Computed properties of BaSr3Zn2 (P4mm)

The starting structure is a calculated one from the Open Quantum Materials Database.

Method
We optimised the atoms and lattice with plane-wave r2SCAN in our DFT code, keeping the symmetry. For comparison we relaxed it with PBEsol (our DFT code).

Computing times, on virtual CPUs of a shared AMD EPYC server
Method | k-points | One run
r2SCAN (our DFT code) | 9×9×3 | 41 s on 1 CPU
PBEsol (our DFT code) | 9×9×3 | 30 s on 1 CPU
SCAN (GPAW) | 9×9×3 | not given
HSE06 (our DFT code) | 7×7×3 | 72 s on 4 CPUs
HISS (our DFT code) | 7×7×3 | 72 s on 4 CPUs
One run is the wall time to compute the 6-atom cell from scratch, at fixed geometry with those k-points, plus any analysis of its bands, orbitals and charges, which differs between methods.

The plasma energy is the unscreened one, from the bands' slopes on the Fermi surface, which was sampled on a fine grid of its own, and not on the k-mesh. It is not the plasmon's energy, which is shifted by transitions between bands. Among metals that have been measured, Drude fits to optical data mostly come within 10% of such values for simple and noble metals. They are up to about 40% lower for transition metals and their compounds, and lower still for strongly correlated ones. The mean over directions is a root mean square. The resistivity is only the part that phonons cause in a perfect, ordered crystal, by the Boltzmann equation with harmonic phonons and no thermal expansion. In tests, half of 74 compounds measured 1.1 to 2 times r2SCAN's value, or 1.2 to 2.1 times PBEsol's, in part from their defects. A quarter measured more, carbides often several times as much, and a few about a third less than was computed. The mean over directions is the inverse of the mean conductivity, and is near a polycrystal's value.

Structure
The crystal is tetragonal (P4mm). Its primitive cell in JSON:
{"lattice_angstrom": [[3.9966, 0.0, 0.0], [0.0, 3.9966, 0.0], [0.0, 0.0, 14.6007]], "species": ["Zn", "Zn", "Sr", "Sr", "Sr", "Ba"], "fractional": [[0.0, 0.0, 0.6289], [0.5, 0.5, 0.1448], [0.0, 0.0, 0.2678], [0.5, 0.5, 0.5015], [0.5, 0.5, 0.7557], [0.0, 0.0, 0.0064]]}

Properties
Property | r2SCAN | PBEsol
Formation energy (eV/atom) | −0.136 | −0.116
Volume per atom (Å³) | 38.87 | 36.50
Resistivity from phonons at 300 K (mean over directions), in μΩ cm | 37.9 | 36.2
Drude plasma energy (mean over directions), in eV | 3.23 | 3.29

It has no band gap in r2SCAN. It has none in HSE06 or HISS either.

Stability
At 0 K, r2SCAN finds no imaginary vibration in a supercell of 108 atoms.